Relaxed structures: WRuCoNi

Biaxial strain was applied to WRuCoNi in the (001) plane. Positive strain is tensile. Indices refer to the conventional cell of the ordered crystal (Pmmm). On the tetragonal axes of the simpler crystal in which Co and Ni aren't told apart, (001) is of the type {001}. The atoms and the rest of the lattice relaxed, so that the only stress is the imposed one.

WRuCoNi (Pmmm), spin-polarized, relaxed in PBEsol:
{"group": "Pmmm", "cell": {"a": 3.587, "b": 3.692, "c": 3.707}, "sites": [["Co", "1d", 0.5, 0, 0.5], ["Ni", "1g", 0, 0.5, 0.5], ["Ru", "1f", 0.5, 0.5, 0], ["W", "1a", 0, 0, 0]]}

WRuCoNi (Pmmm), spin-polarized, relaxed in r2SCAN+rVV10:
{"group": "Pmmm", "cell": {"a": 3.625, "b": 3.673, "c": 3.719}, "sites": [["Co", "1d", 0.5, 0, 0.5], ["Ni", "1g", 0, 0.5, 0.5], ["Ru", "1f", 0.5, 0.5, 0], ["W", "1a", 0, 0, 0]]}

WRuCoNi (Pmmm), spin-polarized, relaxed in HSE06 (doubtful):
{"group": "Pmmm", "cell": {"a": 3.626, "b": 3.733, "c": 3.747}, "sites": [["Co", "1g", 0, 0.5, 0.5], ["Ni", "1d", 0.5, 0, 0.5], ["Ru", "1f", 0.5, 0.5, 0], ["W", "1a", 0, 0, 0]]}

WRuCoNi (Pmmm), +1% biaxial strain in the (001) plane, spin-polarized, relaxed in r2SCAN:
{"group": "Pmmm", "cell": {"a": 3.672, "b": 3.696, "c": 3.718}, "sites": [["Co", "1f", 0.5, 0.5, 0], ["Ni", "1g", 0, 0.5, 0.5], ["Ru", "1d", 0.5, 0, 0.5], ["W", "1a", 0, 0, 0]]}

WRuCoNi (Pmmm), +1% biaxial strain in the (001) plane, spin-polarized, relaxed in PBEsol:
{"group": "Pmmm", "cell": {"a": 3.623, "b": 3.671, "c": 3.729}, "sites": [["Co", "1f", 0.5, 0.5, 0], ["Ni", "1g", 0, 0.5, 0.5], ["Ru", "1d", 0.5, 0, 0.5], ["W", "1a", 0, 0, 0]]}

WRuCoNi (Pmmm), +1% biaxial strain in the (001) plane, spin-polarized, relaxed in r2SCAN+rVV10:
{"group": "Pmmm", "cell": {"a": 3.661, "b": 3.683, "c": 3.71}, "sites": [["Co", "1f", 0.5, 0.5, 0], ["Ni", "1g", 0, 0.5, 0.5], ["Ru", "1d", 0.5, 0, 0.5], ["W", "1a", 0, 0, 0]]}

WRuCoNi (Pmmm), +1% biaxial strain in the (001) plane, spin-polarized, relaxed in HSE06 (doubtful):
{"group": "Pmmm", "cell": {"a": 3.662, "b": 3.703, "c": 3.771}, "sites": [["Co", "1g", 0, 0.5, 0.5], ["Ni", "1f", 0.5, 0.5, 0], ["Ru", "1d", 0.5, 0, 0.5], ["W", "1a", 0, 0, 0]]}

WRuCoNi (Pmmm), +2% biaxial strain in the (001) plane, spin-polarized, relaxed in r2SCAN:
{"group": "Pmmm", "cell": {"a": 3.659, "b": 3.709, "c": 3.755}, "sites": [["Co", "1f", 0.5, 0.5, 0], ["Ni", "1d", 0.5, 0, 0.5], ["Ru", "1g", 0, 0.5, 0.5], ["W", "1a", 0, 0, 0]]}

WRuCoNi (Pmmm), +2% biaxial strain in the (001) plane, spin-polarized, relaxed in PBEsol:
{"group": "Pmmm", "cell": {"a": 3.633, "b": 3.659, "c": 3.766}, "sites": [["Co", "1f", 0.5, 0.5, 0], ["Ni", "1d", 0.5, 0, 0.5], ["Ru", "1g", 0, 0.5, 0.5], ["W", "1a", 0, 0, 0]]}

WRuCoNi (Pmmm), +2% biaxial strain in the (001) plane, spin-polarized, relaxed in r2SCAN+rVV10:
{"group": "Pmmm", "cell": {"a": 3.646, "b": 3.697, "c": 3.747}, "sites": [["Co", "1f", 0.5, 0.5, 0], ["Ni", "1d", 0.5, 0, 0.5], ["Ru", "1g", 0, 0.5, 0.5], ["W", "1a", 0, 0, 0]]}

WRuCoNi (Pmmm), +2% biaxial strain in the (001) plane, spin-polarized, relaxed in HSE06:
{"group": "Pmmm", "cell": {"a": 3.657, "b": 3.699, "c": 3.808}, "sites": [["Co", "1d", 0.5, 0, 0.5], ["Ni", "1f", 0.5, 0.5, 0], ["Ru", "1g", 0, 0.5, 0.5], ["W", "1a", 0, 0, 0]]}

WRuCoNi (Pmmm), +3% biaxial strain in the (001) plane, spin-polarized, relaxed in r2SCAN:
{"group": "Pmmm", "cell": {"a": 3.62, "b": 3.745, "c": 3.792}, "sites": [["Co", "1f", 0.5, 0.5, 0], ["Ni", "1d", 0.5, 0, 0.5], ["Ru", "1g", 0, 0.5, 0.5], ["W", "1a", 0, 0, 0]]}

WRuCoNi (Pmmm), +3% biaxial strain in the (001) plane, spin-polarized, relaxed in PBEsol:
{"group": "Pmmm", "cell": {"a": 3.593, "b": 3.694, "c": 3.803}, "sites": [["Co", "1f", 0.5, 0.5, 0], ["Ni", "1d", 0.5, 0, 0.5], ["Ru", "1g", 0, 0.5, 0.5], ["W", "1a", 0, 0, 0]]}

WRuCoNi (Pmmm), +3% biaxial strain in the (001) plane, spin-polarized, relaxed in r2SCAN+rVV10:
{"group": "Pmmm", "cell": {"a": 3.607, "b": 3.733, "c": 3.783}, "sites": [["Co", "1f", 0.5, 0.5, 0], ["Ni", "1d", 0.5, 0, 0.5], ["Ru", "1g", 0, 0.5, 0.5], ["W", "1a", 0, 0, 0]]}

WRuCoNi (Pmmm), +3% biaxial strain in the (001) plane, spin-polarized, relaxed in HSE06:
{"group": "Pmmm", "cell": {"a": 3.614, "b": 3.735, "c": 3.845}, "sites": [["Co", "1d", 0.5, 0, 0.5], ["Ni", "1f", 0.5, 0.5, 0], ["Ru", "1g", 0, 0.5, 0.5], ["W", "1a", 0, 0, 0]]}

WRuCoNi (Pmmm), +3% biaxial strain in the (001) plane, other dimensions held, spin-polarized, relaxed in r2SCAN:
{"group": "Pmmm", "cell": {"a": 3.733, "b": 3.745, "c": 3.792}, "sites": [["Co", "1f", 0.5, 0.5, 0], ["Ni", "1d", 0.5, 0, 0.5], ["Ru", "1g", 0, 0.5, 0.5], ["W", "1a", 0, 0, 0]]}

WRuCoNi (Pmmm), +3% biaxial strain in the (001) plane, other dimensions held, spin-polarized, relaxed in PBEsol:
{"group": "Pmmm", "cell": {"a": 3.694, "b": 3.707, "c": 3.803}, "sites": [["Co", "1f", 0.5, 0.5, 0], ["Ni", "1g", 0, 0.5, 0.5], ["Ru", "1d", 0.5, 0, 0.5], ["W", "1a", 0, 0, 0]]}

WRuCoNi (Pmmm), +3% biaxial strain in the (001) plane, other dimensions held, spin-polarized, relaxed in r2SCAN+rVV10:
{"group": "Pmmm", "cell": {"a": 3.719, "b": 3.733, "c": 3.783}, "sites": [["Co", "1f", 0.5, 0.5, 0], ["Ni", "1d", 0.5, 0, 0.5], ["Ru", "1g", 0, 0.5, 0.5], ["W", "1a", 0, 0, 0]]}

WRuCoNi (Pmmm), +3% biaxial strain in the (001) plane, other dimensions held, spin-polarized, relaxed in HSE06:
{"group": "Pmmm", "cell": {"a": 3.735, "b": 3.747, "c": 3.845}, "sites": [["Co", "1g", 0, 0.5, 0.5], ["Ni", "1f", 0.5, 0.5, 0], ["Ru", "1d", 0.5, 0, 0.5], ["W", "1a", 0, 0, 0]]}
